Relaxed structures: VCo4Ga3

Films of VCo4Ga3 with (100) faces were cut to different thicknesses. Each has the bulk's composition, and bare surfaces. Indices refer to the conventional cell of the ordered crystal (I4/mmm). On the cubic axes of the simpler crystal in which V and Ga aren't told apart, (100) is of the type {110}. The in-plane lattice was held at the bulk's, and all atoms relaxed.

The (100) surface of VCo4Ga3 (I4/mmm), 4.0 Å film, spin-polarized, relaxed in PBEsol:
16
Lattice="11.3714 0 0 0 4.0187 0 0 0 15.0092" pbc="T T F"
Ga 0 2.009 6.194
Ga 2.997 2.009 6.26
Ga 8.374 2.009 6.26
Co 1.479 0 6.487
Co 9.892 0 6.487
Co 4.253 0 6.824
Co 7.118 0 6.824
V 5.686 2.009 6.854
V 0 0 8.155
Co 1.433 2.009 8.186
Co 9.939 2.009 8.186
Co 4.207 2.009 8.523
Co 7.165 2.009 8.523
Ga 2.689 0 8.749
Ga 8.683 0 8.749
Ga 5.686 0 8.816

The (100) surface of VCo4Ga3 (I4/mmm), 4.0 Å film, spin-polarized, relaxed in r2SCAN (doubtful):
16
Lattice="11.4376 0 0 0 4.0382 0 0 0 15.0092" pbc="T T F"
Ga 0 2.019 6.237
Ga 2.98 2.019 6.29
Ga 8.458 2.019 6.29
Co 1.467 0 6.485
Co 9.971 0 6.485
Co 4.282 0 6.721
Co 7.156 0 6.721
V 5.719 2.019 6.787
V 0 0 8.222
Co 1.437 2.019 8.289
Co 10 2.019 8.289
Co 4.252 2.019 8.524
Co 7.186 2.019 8.524
Ga 2.739 0 8.719
Ga 8.698 0 8.719
Ga 5.719 0 8.772

The (100) surface of VCo4Ga3 (I4/mmm), 6.0 Å film, spin-polarized, relaxed in PBEsol:
24
Lattice="11.3714 0 0 0 4.0187 0 0 0 17.0184" pbc="T T F"
Ga 2.899 2.009 6.254
Ga 8.473 2.009 6.254
Ga 0 2.009 6.438
Co 1.425 0 6.613
Co 4.255 0 6.642
Co 7.116 0 6.642
Co 9.947 0 6.613
V 5.686 2.009 6.576
V 0 0 8.509
Ga 2.804 0 8.509
Ga 5.686 0 8.509
Ga 8.568 0 8.509
Co 1.413 2.009 8.509
Co 4.286 2.009 8.509
Co 7.085 2.009 8.509
Co 9.958 2.009 8.509
Co 1.425 0 10.406
Co 4.255 0 10.376
Co 7.116 0 10.376
Co 9.947 0 10.406
V 5.686 2.009 10.443
Ga 0 2.009 10.581
Ga 2.899 2.009 10.764
Ga 8.473 2.009 10.764

The (100) surface of VCo4Ga3 (I4/mmm), 6.0 Å film, spin-polarized, relaxed in r2SCAN (doubtful):
24
Lattice="11.4376 0 0 0 4.0382 0 0 0 17.0184" pbc="T T F"
Ga 2.913 2.019 6.312
Ga 8.525 2.019 6.312
Ga 0 2.019 6.489
Co 1.424 0 6.552
Co 4.3 0 6.583
Co 7.137 0 6.583
Co 10.014 0 6.552
V 5.719 2.019 6.567
V 0 0 8.509
Ga 2.82 0 8.509
Ga 5.719 0 8.509
Ga 8.617 0 8.509
Co 1.447 2.019 8.509
Co 4.312 2.019 8.509
Co 7.126 2.019 8.509
Co 9.991 2.019 8.509
Co 4.3 0 10.435
Co 7.137 0 10.435
Co 1.424 0 10.466
Co 10.014 0 10.466
Ga 0 2.019 10.53
V 5.719 2.019 10.451
Ga 2.913 2.019 10.706
Ga 8.525 2.019 10.706

The (100) surface of VCo4Ga3 (I4/mmm), 8.0 Å film, spin-polarized, relaxed in PBEsol:
32
Lattice="11.3714 0 0 0 4.0187 0 0 0 19.0276" pbc="T T F"
Ga 2.932 2.009 6.233
Ga 8.44 2.009 6.233
Ga 0 2.009 6.358
Co 1.468 0 6.613
Co 9.903 0 6.613
V 5.686 2.009 6.609
Co 4.261 0 6.688
Co 7.111 0 6.688
V 0 0 8.351
Co 1.415 2.009 8.466
Co 4.3 2.009 8.512
Co 7.072 2.009 8.512
Co 9.956 2.009 8.466
Ga 2.825 0 8.55
Ga 5.686 0 8.613
Ga 8.547 0 8.55
Ga 0 2.009 10.415
Co 1.386 0 10.516
Co 9.985 0 10.516
Ga 2.861 2.009 10.477
Ga 8.51 2.009 10.477
Co 4.27 0 10.561
Co 7.101 0 10.561
V 5.686 2.009 10.677
Co 1.425 2.009 12.34
Co 9.947 2.009 12.34
V 0 0 12.419
Co 4.218 2.009 12.414
Co 7.154 2.009 12.414
Ga 5.686 0 12.67
Ga 2.754 0 12.794
Ga 8.617 0 12.794

The (100) surface of VCo4Ga3 (I4/mmm), 8.0 Å film, spin-polarized, relaxed in r2SCAN (doubtful):
32
Lattice="11.4376 0 0 0 4.0382 0 0 0 19.0276" pbc="T T F"
Ga 2.934 2.019 6.327
Ga 8.503 2.019 6.327
Ga 0 2.019 6.413
Co 1.44 0 6.5
Co 9.998 0 6.5
Co 4.324 0 6.567
Co 7.114 0 6.567
V 5.719 2.019 6.618
V 0 0 8.395
Ga 2.834 0 8.509
Ga 8.603 0 8.509
Co 1.425 2.019 8.46
Co 4.33 2.019 8.512
Co 7.108 2.019 8.512
Co 10.013 2.019 8.46
Ga 5.719 0 8.589
Ga 0 2.019 10.438
Co 1.389 0 10.516
Co 10.049 0 10.516
Ga 2.885 2.019 10.519
Ga 8.553 2.019 10.519
Co 4.294 0 10.568
Co 7.143 0 10.568
V 5.719 2.019 10.633
V 0 0 12.409
Co 1.395 2.019 12.461
Co 4.279 2.019 12.528
Co 7.159 2.019 12.528
Co 10.042 2.019 12.461
Ga 5.719 0 12.614
Ga 2.785 0 12.7
Ga 8.653 0 12.7

The (100) surface of VCo4Ga3 (I4/mmm), 10.0 Å film, spin-polarized, relaxed in PBEsol:
40
Lattice="11.3714 0 0 0 4.0187 0 0 0 21.0367" pbc="T T F"
Ga 2.909 2.009 6.237
Ga 8.463 2.009 6.237
Ga 0 2.009 6.381
Co 1.452 0 6.618
Co 9.92 0 6.618
V 5.686 2.009 6.593
Co 4.246 0 6.676
Co 7.125 0 6.676
V 0 0 8.385
Ga 2.8 0 8.542
Ga 5.686 0 8.547
Ga 8.572 0 8.542
Co 1.396 2.009 8.521
Co 4.289 2.009 8.531
Co 7.083 2.009 8.531
Co 9.975 2.009 8.521
Co 1.388 0 10.518
Co 4.283 0 10.518
Co 7.089 0 10.518
Co 9.983 0 10.518
Ga 0 2.009 10.518
Ga 2.834 2.009 10.518
V 5.686 2.009 10.518
Ga 8.538 2.009 10.518
Ga 2.8 0 12.494
Ga 5.686 0 12.49
Ga 8.572 0 12.494
Co 1.396 2.009 12.516
Co 4.289 2.009 12.506
Co 7.083 2.009 12.506
Co 9.975 2.009 12.516
V 0 0 12.652
Co 1.452 0 14.419
Co 4.246 0 14.36
Co 7.125 0 14.36
Co 9.92 0 14.419
V 5.686 2.009 14.444
Ga 0 2.009 14.656
Ga 2.909 2.009 14.8
Ga 8.463 2.009 14.8
